Relaxed structures: CaPtAl

Films of CaPtAl with (100) faces were cut to different thicknesses. Each has the bulk's composition, and bare surfaces. Indices refer to the conventional cell of the ordered crystal (P4/nmm). The in-plane lattice was held at the bulk's, and all atoms relaxed.

CaPtAl (P4/nmm), relaxed in r2SCAN (VASP):
{"group": "P4/nmm", "origin": 2, "cell": {"a": 4.233, "c": 7.037}, "sites": [["Al", "2a", 0.25, 0.75, 0], ["Ca", "2c", 0.25, 0.25, 0.6479], ["Pt", "2c", 0.25, 0.25, 0.1959]]}

CaPtAl (P4/nmm), relaxed in PBEsol (VASP):
{"group": "P4/nmm", "origin": 2, "cell": {"a": 4.195, "c": 7.028}, "sites": [["Al", "2a", 0.25, 0.75, 0], ["Ca", "2c", 0.25, 0.25, 0.6471], ["Pt", "2c", 0.25, 0.25, 0.1996]]}

The (100) surface of CaPtAl (P4/nmm), 4.2 Å film, relaxed in r2SCAN (VASP):
6
Lattice="4.2323 0 0 0 7.038 0 0 0 15.1012" pbc="T T F"
Ca 2.116 3.551 6.041
Pt 0 1.608 6.93
Al 0 6.17 7.223
Al 2.116 0.868 7.878
Pt 2.116 5.43 8.171
Ca 0 3.487 9.061

The (100) surface of CaPtAl (P4/nmm), 4.2 Å film, relaxed in PBEsol (VASP):
6
Lattice="4.1951 0 0 0 7.0267 0 0 0 15.1012" pbc="T T F"
Ca 2.098 3.475 6.05
Pt 0 1.62 6.994
Al 0 6.155 7.111
Al 2.098 0.871 7.991
Pt 2.098 5.407 8.107
Ca 0 3.551 9.051

The (100) surface of CaPtAl (P4/nmm), 6.3 Å film, relaxed in r2SCAN (VASP):
9
Lattice="4.2323 0 0 0 7.038 0 0 0 17.2024" pbc="T T F"
Ca 2.116 2.518 6.575
Pt 2.116 5.673 6.599
Al 0 6.923 6.611
Al 2.116 0.011 8.601
Pt 0 1.463 8.601
Ca 0 4.568 8.601
Ca 2.116 2.518 10.627
Pt 2.116 5.673 10.603
Al 0 6.923 10.591

The (100) surface of CaPtAl (P4/nmm), 6.3 Å film, relaxed in PBEsol (VASP):
9
Lattice="4.1951 0 0 0 7.0267 0 0 0 17.2024" pbc="T T F"
Ca 2.098 2.525 6.604
Pt 2.098 5.632 6.621
Al 0 6.914 6.6
Al 2.098 0.019 8.601
Pt 0 1.479 8.601
Ca 0 4.57 8.601
Ca 2.098 2.525 10.599
Pt 2.098 5.632 10.581
Al 0 6.914 10.602

The (100) surface of CaPtAl (P4/nmm), 8.4 Å film, relaxed in r2SCAN (VASP):
12
Lattice="4.2323 0 0 0 7.038 0 0 0 19.3036" pbc="T T F"
Ca 2.116 2.461 6.5
Al 0 6.81 6.498
Pt 2.116 5.549 6.69
Pt 0 1.357 8.45
Ca 0 4.534 8.667
Al 2.116 6.968 8.67
Al 0 0.07 10.634
Ca 2.116 2.504 10.637
Pt 2.116 5.681 10.853
Pt 0 1.489 12.614
Al 2.116 0.228 12.805
Ca 0 4.577 12.804

The (100) surface of CaPtAl (P4/nmm), 8.4 Å film, relaxed in PBEsol (VASP):
12
Lattice="4.1951 0 0 0 7.0267 0 0 0 19.3036" pbc="T T F"
Ca 2.098 2.461 6.537
Al 0 6.79 6.507
Pt 2.098 5.499 6.714
Pt 0 1.368 8.452
Ca 0 4.526 8.68
Al 2.098 6.954 8.67
Al 0 0.073 10.633
Ca 2.098 2.501 10.624
Pt 2.098 5.659 10.851
Pt 0 1.528 12.59
Al 2.098 0.236 12.797
Ca 0 4.566 12.767

The (100) surface of CaPtAl (P4/nmm), 10.5 Å film, relaxed in r2SCAN (VASP):
15
Lattice="4.2323 0 0 0 7.038 0 0 0 21.4049" pbc="T T F"
Ca 2.116 2.538 6.523
Al 0 6.851 6.515
Pt 2.116 5.617 6.674
Pt 0 1.43 8.48
Al 2.116 0.032 8.623
Ca 0 4.568 8.667
Al 0 0.085 10.702
Ca 2.116 2.473 10.702
Pt 2.116 5.714 10.702
Ca 0 4.568 12.738
Al 2.116 0.032 12.782
Pt 0 1.43 12.925
Pt 2.116 5.617 14.731
Ca 2.116 2.538 14.882
Al 0 6.851 14.889

The (100) surface of CaPtAl (P4/nmm), 10.5 Å film, relaxed in PBEsol (VASP):
15
Lattice="4.1951 0 0 0 7.0267 0 0 0 21.4049" pbc="T T F"
Al 0 6.836 6.539
Ca 2.098 2.54 6.569
Pt 2.098 5.571 6.711
Pt 0 1.451 8.493
Al 2.098 0.039 8.636
Ca 0 4.562 8.685
Al 0 0.096 10.702
Ca 2.098 2.483 10.702
Pt 2.098 5.689 10.702
Ca 0 4.562 12.72
Al 2.098 0.039 12.769
Pt 0 1.451 12.912
Pt 2.098 5.571 14.693
Ca 2.098 2.54 14.836
Al 0 6.836 14.866
